Relaxed structures: Hg4S3Te

The amount of Bi in Hg4S3Te was varied, by putting it in place of one Hg atom (next to 4 S) in cells of 32, 16 and 8 atoms. In each cell the atoms and the lattice relaxed.

Hg4S3Te (P-4m2), relaxed in PBEsol (VASP):
{"group": "P-4m2", "cell": {"a": 4.291, "c": 12.005}, "sites": [["Hg", "2g", 0, 0.5, 0.3833], ["Hg", "2g", 0, 0.5, 0.8524], ["S", "1c", 0.5, 0.5, 0.5], ["S", "2e", 0, 0, 0.2658], ["Te", "1b", 0.5, 0.5, 0]]}

Bi substituting for Hg (next to 4 S) in Hg4S3Te (P-4m2), 6.25% Bi, relaxed in PBEsol (VASP):
32
Lattice="0 8.6649 0 -8.6818 0 0 4.3409 4.3324 12.0243" pbc="T T T"
Te -6.511 2.186 0.014
Te -2.17 2.185 0.013
Te -6.511 6.479 0.014
Te -2.17 6.48 0.013
Hg -6.511 8.665 1.741
Hg -2.17 8.665 1.748
Hg -6.511 4.332 1.813
Hg -2.17 4.332 1.806
S -4.338 4.332 3.201
S -0.003 4.332 3.201
S -4.346 8.665 3.169
S 0.005 8.665 3.169
Hg -4.281 2.151 4.55
Hg -0.06 2.151 4.55
Hg -4.281 6.514 4.55
Hg -0.06 6.514 4.55
S -6.511 2.26 5.928
S -6.511 6.405 5.928
S -2.17 2.173 6.009
S -2.17 6.492 6.009
Hg -2.17 8.665 7.347
Hg -2.17 4.332 7.399
Bi 2.17 8.665 7.431
Hg 2.17 4.332 7.49
S -4.327 4.332 8.815
S -0.014 4.332 8.815
S -4.236 8.665 8.921
S -0.105 8.665 8.921
Hg -4.341 6.423 10.306
Hg 0 6.423 10.306
Hg -4.341 10.907 10.306
Hg 0 10.907 10.306

Bi substituting for Hg (next to 4 S) in Hg4S3Te (P-4m2), 12.5% Bi, relaxed in PBEsol (VASP):
16
Lattice="-4.4105 4.4029 0 -4.4105 -4.4029 0 4.4105 0 11.9157" pbc="T T T"
Te -2.205 -2.195 0.024
Te -2.205 2.195 0.024
Hg -6.616 0 1.756
Hg -2.205 0 1.776
S -4.416 0 3.157
S 0.006 0 3.157
Hg -4.41 -2.201 4.454
Hg -4.41 2.201 4.454
S -2.205 -2.122 5.885
S -2.205 2.122 5.885
Hg -2.205 0 7.341
Bi 2.205 0 7.358
S -4.316 0 8.818
S -0.094 0 8.818
Hg 0 -2.201 10.252
Hg 0 2.201 10.252

Bi substituting for Hg (next to 4 S) in Hg4S3Te (P-4m2), 25% Bi, relaxed in PBEsol (VASP):
8
Lattice="4.6106 0 0 0 4.6106 0 0 0 11.1856" pbc="T T T"
Te 2.305 2.305 0.05
Hg 2.305 0 1.685
S 0 0 2.98
Hg 0 2.305 4.107
S 2.305 2.305 5.488
Bi 2.305 0 6.882
S 0 0 8.295
Hg 0 2.305 9.663
